Hf2ZrTi2N5 (R3m)

The starting structure is that of HfN (Fm-3m), with 1/5 of the Hf replaced by Zr and 2/5 of the Hf replaced by Ti in one ordered arrangement.

LDA: plane-wave DFT, gave the structure
PET-OMat-S: machine-learned potential, relaxed for itself

Computing times, on virtual CPUs of a shared Intel Xeon (Granite Rapids) server
Method | k-points | One run
LDA | 12×12×12 | 3.4 min on 2 CPUs
r2SCAN | 12×12×12 | 2.9 min on 2 CPUs
PET-OMat-S | n/a | under 1 s on 1 CPU
One run is the wall time to compute the 10-atom cell from scratch, at fixed geometry with those k-points, plus any analysis of its bands, orbitals and charges, which differs between methods.

The density of states is a broadened average over interpolated bands, and can be 20% or more from the value at the Fermi level itself. The k-mesh alone can make changes of about 3% in the density of states, so its trend here is hardly resolved.

The crystal is trigonal (R3m). Its primitive cell in extended XYZ format, in Å:
10
Lattice="-3.0917 0 0 1.5458 -2.6775 0 1.5458 0.8925 12.5946" pbc="T T T"
N 0 0 11.494
N 0 -1.785 8.894
N -1.546 -0.892 6.283
N 0 0 3.568
N 0 -1.785 1.244
Ti 0 0 0.096
Ti -1.546 -0.892 2.405
Zr 0 -1.785 4.913
Hf 1.546 -0.892 10.212
Hf 0 0 7.566

Formation energy (eV/atom): LDA gives −2.099, PET-OMat-S gives −1.772
Volume per atom (Å³): LDA gives 10.43, PET-OMat-S gives 10.96
Bulk modulus (GPa): PET-OMat-S gives 252
Density of states at E_F (states/eV per atom): LDA gives 0.34

It has no band gap in LDA, and the states at the Fermi level are mainly Ti d and Hf d.

At 0 K, PET-OMat-S finds no imaginary vibration in a supercell of 40 atoms.